Relaxed structures: Cu2CdSiSe2Te2

Biaxial strain was applied to Cu2CdSiSe2Te2 in the (100) plane. Positive strain is tensile. Indices refer to the conventional cell of the ordered crystal (Fmm2). On the tetragonal axes of the simpler crystal in which Se and Te aren't told apart, (100) is of the type {110}. The atoms and the rest of the lattice relaxed, so that the only stress is the imposed one.

Cu2CdSiSe2Te2 (Fmm2), relaxed in PBEsol (Quantum ESPRESSO):
{"group": "Fmm2", "cell": {"a": 8.324, "b": 8.377, "c": 11.29}, "sites": [["Cd", "4a", 0, 0, 0.2271], ["Cu", "8b", 0.25, 0.25, 0.0012], ["Se", "8d", 0.2232, 0, 0.6033], ["Si", "4a", 0, 0, 0.729], ["Te", "8c", 0, 0.2316, 0.8722]]}

Cu2CdSiSe2Te2 (Fmm2), -0.75% biaxial strain in the (100) plane, relaxed in HSE06 (VASP):
{"group": "Fmm2", "cell": {"a": 8.434, "b": 8.437, "c": 11.332}, "sites": [["Cd", "4a", 0, 0, 0.2283], ["Cu", "8b", 0.25, 0.25, 0.4989], ["Se", "8d", 0.2197, 0, 0.6073], ["Si", "4a", 0, 0, 0.7291], ["Te", "8c", 0, 0.2291, 0.8698]]}

Cu2CdSiSe2Te2 (Fmm2), -0.75% biaxial strain in the (100) plane, relaxed in PBEsol (Quantum ESPRESSO):
{"group": "Fmm2", "cell": {"a": 8.316, "b": 8.382, "c": 11.204}, "sites": [["Cd", "4a", 0, 0, 0.7743], ["Cu", "8b", 0.25, 0.25, 0.4996], ["Se", "8c", 0, 0.2228, 0.3961], ["Si", "4a", 0, 0, 0.2711], ["Te", "8d", 0.2321, 0, 0.1269]]}

Cu2CdSiSe2Te2 (Fmm2), -0.75% biaxial strain in the (100) plane, relaxed in r2SCAN (VASP):
{"group": "Fmm2", "cell": {"a": 8.401, "b": 8.441, "c": 11.255}, "sites": [["Cd", "4a", 0, 0, 0.7731], ["Cu", "8b", 0.25, 0.25, 0.0012], ["Se", "8c", 0, 0.2206, 0.3944], ["Si", "4a", 0, 0, 0.2708], ["Te", "8d", 0.2305, 0, 0.1278]]}

Cu2CdSiSe2Te2 (Fmm2), -1.5% biaxial strain in the (100) plane, relaxed in HSE06 (VASP):
{"group": "Fmm2", "cell": {"a": 8.374, "b": 8.486, "c": 11.246}, "sites": [["Cd", "4a", 0, 0, 0.7731], ["Cu", "8b", 0.25, 0.25, 0.0019], ["Se", "8c", 0, 0.2192, 0.3923], ["Si", "4a", 0, 0, 0.2709], ["Te", "8d", 0.2297, 0, 0.1291]]}

Cu2CdSiSe2Te2 (Fmm2), -1.5% biaxial strain in the (100) plane, relaxed in PBEsol (Quantum ESPRESSO):
{"group": "Fmm2", "cell": {"a": 8.253, "b": 8.443, "c": 11.119}, "sites": [["Cd", "4a", 0, 0, 0.7759], ["Cu", "8b", 0.25, 0.25, 0.0004], ["Se", "8c", 0, 0.2224, 0.3954], ["Si", "4a", 0, 0, 0.2712], ["Te", "8d", 0.2327, 0, 0.1259]]}

Cu2CdSiSe2Te2 (Fmm2), -1.5% biaxial strain in the (100) plane, relaxed in r2SCAN (VASP):
{"group": "Fmm2", "cell": {"a": 8.337, "b": 8.495, "c": 11.17}, "sites": [["Cd", "4a", 0, 0, 0.7747], ["Cu", "8b", 0.25, 0.25, 0.0019], ["Se", "8c", 0, 0.2202, 0.3938], ["Si", "4a", 0, 0, 0.2708], ["Te", "8d", 0.2311, 0, 0.1268]]}

Cu2CdSiSe2Te2 (Fmm2), -2.25% biaxial strain in the (100) plane, relaxed in HSE06 (VASP):
{"group": "Fmm2", "cell": {"a": 8.31, "b": 8.537, "c": 11.16}, "sites": [["Cd", "4a", 0, 0, 0.7744], ["Cu", "8b", 0.25, 0.25, 0.0027], ["Se", "8c", 0, 0.2188, 0.3919], ["Si", "4a", 0, 0, 0.271], ["Te", "8d", 0.2303, 0, 0.1281]]}

Cu2CdSiSe2Te2 (Fmm2), -2.25% biaxial strain in the (100) plane, relaxed in PBEsol (Quantum ESPRESSO):
{"group": "Fmm2", "cell": {"a": 8.19, "b": 8.506, "c": 11.035}, "sites": [["Cd", "4a", 0, 0, 0.7778], ["Cu", "8b", 0.25, 0.25, 0.0014], ["Se", "8c", 0, 0.222, 0.3946], ["Si", "4a", 0, 0, 0.2712], ["Te", "8d", 0.2335, 0, 0.1248]]}

Cu2CdSiSe2Te2 (Fmm2), -2.25% biaxial strain in the (100) plane, relaxed in r2SCAN (VASP):
{"group": "Fmm2", "cell": {"a": 8.274, "b": 8.554, "c": 11.085}, "sites": [["Cd", "4a", 0, 0, 0.2235], ["Cu", "8b", 0.25, 0.25, 0.4972], ["Se", "8c", 0, 0.2197, 0.6069], ["Si", "4a", 0, 0, 0.7292], ["Te", "8d", 0.2319, 0, 0.8742]]}

Cu2CdSiSe2Te2 (Fmm2), -2.25% biaxial strain in the (100) plane, other dimensions held, relaxed in HSE06 (VASP):
{"group": "Fmm2", "cell": {"a": 8.31, "b": 8.377, "c": 11.16}, "sites": [["Cd", "4a", 0, 0, 0.774], ["Cu", "8b", 0.25, 0.25, 0.0011], ["Se", "8c", 0, 0.2198, 0.3931], ["Si", "4a", 0, 0, 0.2704], ["Te", "8d", 0.2304, 0, 0.129]]}

Cu2CdSiSe2Te2 (Fmm2), -2.25% biaxial strain in the (100) plane, other dimensions held, relaxed in PBEsol (Quantum ESPRESSO):
{"group": "Fmm2", "cell": {"a": 8.19, "b": 8.325, "c": 11.035}, "sites": [["Cd", "4a", 0, 0, 0.7769], ["Cu", "8b", 0.25, 0.25, 0.4996], ["Se", "8c", 0, 0.2227, 0.3959], ["Si", "4a", 0, 0, 0.2705], ["Te", "8d", 0.2336, 0, 0.1261]]}

Cu2CdSiSe2Te2 (Fmm2), -2.25% biaxial strain in the (100) plane, other dimensions held, relaxed in r2SCAN (VASP):
{"group": "Fmm2", "cell": {"a": 8.274, "b": 8.39, "c": 11.085}, "sites": [["Cd", "4a", 0, 0, 0.2241], ["Cu", "8b", 0.25, 0.25, 0.4989], ["Se", "8c", 0, 0.2205, 0.6056], ["Si", "4a", 0, 0, 0.7298], ["Te", "8d", 0.232, 0, 0.8732]]}
